Relaxed structures from a DFT study of As on P's site in InP (F-43m); neutral

They can include metastable forms, forms that only their symmetry keeps from distorting, and reference structures, such as a clean host or a free molecule. Many lattices were held, and may come from another functional.

A supercell with the defect (1 As, 32 In and 31 P atoms), relaxed in r2SCAN:
64
Lattice="0 11.8937 0 -11.8937 0 0 0 0 11.8937" pbc="T T T"
In -2.976 2.972 0.001
In -0.001 5.947 0.001
In -5.943 5.951 -0.001
In -8.921 8.918 0.001
In -2.98 8.914 0
In -5.946 11.892 0.001
As -10.407 1.488 1.484
P -4.459 1.487 1.486
P -7.422 4.471 1.487
P -1.496 4.471 1.484
P -10.406 7.434 1.486
P -4.46 7.435 1.486
P -7.423 10.398 1.484
P -1.496 10.397 1.487
In -5.946 2.972 2.975
In -0.032 3.003 3.005
In -8.921 5.947 2.975
In -2.98 5.951 2.976
In -5.943 8.914 2.976
In 0 8.917 2.975
In -8.891 11.862 3.005
In -2.976 11.892 2.975
P -7.422 1.489 4.469
P -1.496 1.486 4.47
P -10.405 4.472 4.469
P -4.459 4.462 4.46
P -7.432 7.434 4.46
P -1.486 7.435 4.46
P -10.407 10.398 4.47
P -4.459 10.407 4.46
In -0.001 -0.001 5.95
In -8.921 2.973 5.949
In -5.947 5.946 5.948
In -2.974 8.919 5.948
In -2.98 2.974 5.953
In -0.003 5.951 5.953
In -8.92 8.914 5.953
In -5.943 11.891 5.953
P -10.405 1.488 7.432
P -4.46 1.488 7.432
P -7.432 4.462 7.432
P -1.486 4.462 7.433
P -10.406 7.435 7.432
P -4.458 7.434 7.433
P -7.431 10.407 7.433
P -1.487 10.407 7.432
In -5.943 2.974 8.916
In -0.001 2.972 8.92
In -2.974 5.946 8.921
In -8.92 5.951 8.916
In -5.947 8.919 8.921
In -0.003 8.914 8.916
In -8.921 11.892 8.92
In -2.98 11.891 8.916
P -7.422 1.486 10.396
P -1.496 1.489 10.395
P -10.407 4.472 10.395
P -4.459 4.462 10.405
P -7.432 7.435 10.405
P -1.486 7.434 10.406
P -10.404 10.397 10.395
P -4.459 10.407 10.405
In -8.89 3.004 11.863
In -0.033 11.861 11.863

A supercell with the defect (1 As, 108 In and 107 P atoms), relaxed in r2SCAN:
216
Lattice="0 17.8406 0 -17.8406 0 0 0 0 17.8406" pbc="T T T"
In -11.891 0.001 0.001
In -5.948 -0.002 -0.001
In -8.92 2.975 -0.001
In -2.976 2.973 0.001
In -5.948 5.948 -0.001
In 0.001 5.949 0.001
In -11.884 5.956 -0.001
In -14.866 8.921 -0.001
In -2.974 8.921 -0.001
In -11.893 11.892 -0.001
In -5.95 11.891 -0.002
In -0.001 11.893 -0.001
In -14.868 14.865 0.001
In -8.919 14.866 -0.001
In -2.983 14.858 -0.001
As -16.354 1.487 1.487
P -10.404 1.487 1.487
P -4.463 1.487 1.487
P -13.368 4.473 1.487
P -7.434 4.461 1.487
P -1.499 4.473 1.486
P -16.354 7.436 1.487
P -10.401 7.439 1.488
P -4.466 7.439 1.485
P -13.38 10.407 1.487
P -7.434 10.407 1.487
P -1.487 10.407 1.487
P -16.354 13.378 1.487
P -10.401 13.375 1.485
P -4.466 13.375 1.488
P -13.368 16.341 1.486
P -1.499 16.341 1.487
P -7.433 16.353 1.487
In -8.919 -0.002 2.975
In -2.976 0.001 2.973
In -11.891 2.973 2.973
In -5.948 2.975 2.975
In -0.033 3.006 3.006
In -14.868 5.949 2.973
In -8.919 5.948 2.974
In -2.983 5.956 2.974
In -11.893 8.921 2.974
In -5.95 8.923 2.975
In -0.001 8.921 2.975
In -14.866 11.893 2.975
In -8.918 11.891 2.975
In -2.974 11.893 2.974
In -11.884 14.858 2.974
In -5.948 14.866 2.974
In 0.001 14.865 2.973
In -14.835 17.808 3.006
P -13.368 1.488 4.473
P -7.434 1.487 4.461
P -1.499 1.486 4.473
P -16.353 4.473 4.473
P -10.406 4.461 4.461
P -4.462 4.462 4.462
P -13.38 7.435 4.461
P -7.434 7.435 4.462
P -1.489 7.436 4.462
P -16.354 10.407 4.461
P -10.406 10.407 4.462
P -4.461 10.408 4.461
P -13.379 13.379 4.462
P -7.433 13.379 4.461
P -1.487 13.379 4.46
P -16.355 16.341 4.473
P -10.405 16.352 4.462
P -4.461 16.354 4.46
In -5.948 -0.001 5.948
In 0.001 0.001 5.949
In -14.868 2.973 5.949
In -8.919 2.974 5.948
In -11.894 5.946 5.947
In -5.948 5.949 5.949
In -14.866 8.921 5.948
In -8.92 8.92 5.948
In -2.975 8.922 5.949
In -11.892 11.892 5.949
In -5.947 11.894 5.948
In -0.001 11.892 5.948
In -8.919 14.865 5.949
In -2.973 14.868 5.946
In -11.884 -0.001 5.956
In -2.983 2.975 5.956
In -0.001 5.957 5.957
In -14.866 14.858 5.956
P -16.354 1.487 7.436
P -10.401 1.488 7.439
P -4.466 1.485 7.439
P -13.38 4.461 7.435
P -7.434 4.462 7.435
P -1.489 4.462 7.436
P -16.353 7.44 7.44
P -10.407 7.433 7.433
P -4.461 7.435 7.435
P -13.379 10.407 7.435
P -7.434 10.407 7.434
P -1.488 10.407 7.435
P -16.355 13.375 7.439
P -10.406 13.379 7.435
P -4.46 13.381 7.433
P -13.379 16.352 7.435
P -7.433 16.353 7.435
P -1.487 16.354 7.435
In -14.866 -0.002 8.921
In -2.974 -0.001 8.921
In -11.893 2.974 8.921
In -5.95 2.975 8.923
In -0.001 2.975 8.921
In -14.866 5.948 8.921
In -8.92 5.948 8.92
In -2.975 5.949 8.922
In -11.892 8.92 8.92
In -5.948 8.921 8.921
In -0.002 8.923 8.923
In -14.866 11.891 8.923
In -8.92 11.893 8.921
In -2.975 11.894 8.92
In -11.892 14.865 8.922
In -5.947 14.866 8.92
In -0.001 14.866 8.921
In -8.917 17.839 8.923
P -13.38 1.487 10.407
P -7.434 1.487 10.407
P -1.487 1.487 10.407
P -16.354 4.461 10.407
P -10.406 4.462 10.407
P -4.461 4.462 10.407
P -13.379 7.435 10.407
P -7.433 7.434 10.407
P -1.488 7.435 10.407
P -16.354 10.407 10.407
P -10.406 10.407 10.407
P -4.461 10.407 10.407
P -13.379 13.379 10.407
P -7.433 13.38 10.407
P -1.488 13.379 10.407
P -16.354 16.353 10.407
P -10.406 16.352 10.407
P -4.461 16.353 10.407
In -11.893 -0.001 11.893
In -0.001 -0.002 11.893
In -14.866 2.975 11.893
In -8.918 2.975 11.891
In -2.974 2.974 11.893
In -11.892 5.949 11.892
In -5.947 5.948 11.894
In -0.001 5.948 11.893
In -14.866 8.923 11.891
In -8.92 8.921 11.893
In -2.975 8.92 11.894
In -11.892 11.894 11.894
In -5.948 11.893 11.893
In -0.002 11.891 11.891
In -14.866 14.866 11.893
In -8.92 14.866 11.894
In -2.975 14.865 11.892
In -5.95 17.839 11.891
P -16.354 1.487 13.378
P -10.401 1.485 13.375
P -4.466 1.488 13.375
P -13.378 4.462 13.378
P -7.433 4.462 13.379
P -1.487 4.46 13.379
P -16.355 7.439 13.375
P -10.406 7.435 13.379
P -4.46 7.433 13.381
P -13.379 10.407 13.379
P -7.433 10.407 13.38
P -1.488 10.407 13.379
P -16.352 13.375 13.375
P -10.407 13.381 13.381
P -4.461 13.38 13.379
P -13.38 16.353 13.379
P -7.434 16.353 13.379
P -1.489 16.352 13.378
In -14.868 0 14.865
In -8.919 -0.001 14.866
In -2.983 -0.001 14.858
In -11.884 2.974 14.858
In -5.948 2.974 14.866
In 0.001 2.972 14.865
In -8.919 5.949 14.865
In -2.973 5.946 14.868
In -14.866 5.956 14.858
In -11.892 8.922 14.865
In -5.947 8.92 14.866
In -0.001 8.921 14.866
In -14.866 11.892 14.866
In -8.92 11.894 14.866
In -2.975 11.892 14.866
In -11.894 14.867 14.867
In -5.948 14.865 14.865
In -0.001 14.858 14.858
P -13.368 1.486 16.341
P -1.499 1.487 16.341
P -16.354 4.473 16.341
P -16.353 16.341 16.341
P -7.434 1.487 16.353
P -10.405 4.462 16.352
P -4.461 4.46 16.354
P -13.378 7.436 16.352
P -7.433 7.435 16.352
P -1.487 7.435 16.354
P -16.354 10.407 16.353
P -10.406 10.407 16.352
P -4.461 10.407 16.352
P -13.38 13.379 16.353
P -7.434 13.379 16.352
P -1.488 13.379 16.352
P -10.406 16.353 16.353
P -4.462 16.352 16.352
In -14.834 3.006 17.808
In -8.918 8.923 17.839
In -0.032 17.808 17.808

A supercell with the defect (1 As, 32 In and 31 P atoms), relaxed in HSE06 with r2SCAN's correction to the forces for the k-mesh:
64
Lattice="0 11.8446 0 -11.8446 0 0 0 0 11.8446" pbc="T T T"
In -5.921 -0.001 0.001
In -2.963 2.96 0
In -5.918 5.927 -0.001
In -0.001 5.923 0.001
In -8.884 8.881 0
In -2.967 8.877 -0.001
As -10.364 1.482 1.479
P -4.44 1.481 1.48
P -7.391 4.453 1.481
P -1.491 4.453 1.478
P -10.363 7.404 1.479
P -4.442 7.404 1.48
P -7.392 10.355 1.478
P -1.49 10.354 1.481
In -2.963 -0.001 2.962
In -5.921 2.96 2.962
In -0.033 2.992 2.994
In -8.884 5.923 2.962
In -2.968 5.927 2.963
In -5.918 8.878 2.963
In 0 8.881 2.962
In -8.853 11.813 2.993
P -4.441 4.443 4.442
P -7.401 7.403 4.442
P -1.48 7.404 4.441
P -4.441 10.364 4.441
P -7.392 1.483 4.451
P -1.49 1.48 4.452
P -10.362 4.453 4.451
P -10.364 10.354 4.452
In 0 -0.001 5.925
In -8.884 2.961 5.925
In -2.967 2.962 5.929
In -5.922 5.922 5.923
In -0.003 5.927 5.929
In -8.882 8.877 5.929
In -2.962 8.883 5.923
In -5.918 11.842 5.928
P -10.363 1.481 7.402
P -4.441 1.481 7.402
P -7.401 4.444 7.402
P -1.48 4.443 7.403
P -10.364 7.404 7.402
P -4.44 7.404 7.402
P -7.401 10.364 7.403
P -1.481 10.364 7.402
In -8.884 -0.001 8.882
In -5.918 2.962 8.879
In 0 2.96 8.883
In -8.883 5.927 8.879
In -2.962 5.921 8.884
In -5.922 8.882 8.884
In -0.003 8.877 8.879
In -2.968 11.842 8.879
P -7.391 1.48 10.353
P -1.49 1.482 10.353
P -4.441 4.443 10.362
P -10.365 4.453 10.353
P -7.401 7.404 10.362
P -1.48 7.403 10.363
P -10.362 10.354 10.353
P -4.441 10.364 10.362
In -8.852 2.992 11.814
In -0.033 11.812 11.815

A supercell with the defect (1 As, 32 In and 31 P atoms), relaxed in PBEsol with r2SCAN's correction to the forces for the k-mesh:
64
Lattice="0 11.8636 0 -11.8636 0 0 0 0 11.8636" pbc="T T T"
In -5.931 0 0.001
In -2.966 2.966 0
In 0 5.932 0.001
In -8.898 8.897 0
In -2.974 8.889 0.001
As -10.382 1.482 1.482
P -4.447 1.485 1.481
P -7.403 4.46 1.483
P -1.492 4.461 1.481
P -10.378 7.416 1.481
P -4.45 7.414 1.483
P -7.403 10.372 1.481
P -1.494 10.369 1.484
In -2.967 0 2.966
In -5.931 2.965 2.966
In -0.034 2.997 3
In -8.898 5.932 2.966
In -2.972 5.936 2.97
In -5.928 8.892 2.969
In 0 8.896 2.966
In -8.867 11.83 3
P -4.448 4.45 4.449
P -7.413 7.415 4.449
P -1.482 7.417 4.448
P -4.447 10.382 4.448
P -7.402 1.485 4.458
P -1.493 1.483 4.46
P -10.378 4.461 4.458
P -10.381 10.37 4.46
In 0 0 5.934
In -8.897 2.966 5.933
In -2.974 2.965 5.94
In -5.932 5.932 5.932
In -0.003 5.936 5.938
In -8.898 8.889 5.94
In -2.966 8.898 5.932
In -5.928 11.86 5.938
P -10.378 1.485 7.413
P -4.45 1.483 7.415
P -1.483 4.45 7.414
P -7.412 4.451 7.413
P -10.381 7.414 7.415
P -4.447 7.417 7.413
P -7.413 10.381 7.414
P -1.482 10.381 7.413
In -8.898 0 8.897
In -5.928 2.968 8.894
In 0 2.965 8.897
In -8.896 5.935 8.895
In -2.966 5.932 8.898
In -5.932 8.898 8.898
In -0.004 8.891 8.893
In -2.972 11.86 8.893
P -7.403 1.483 10.37
P -1.492 1.485 10.368
P -10.381 4.46 10.37
P -4.447 4.451 10.379
P -7.412 7.417 10.378
P -1.483 7.415 10.38
P -10.378 10.371 10.368
P -4.448 10.38 10.38
In -8.867 2.996 11.834
In -0.035 11.828 11.831
In -5.928 5.935 11.862
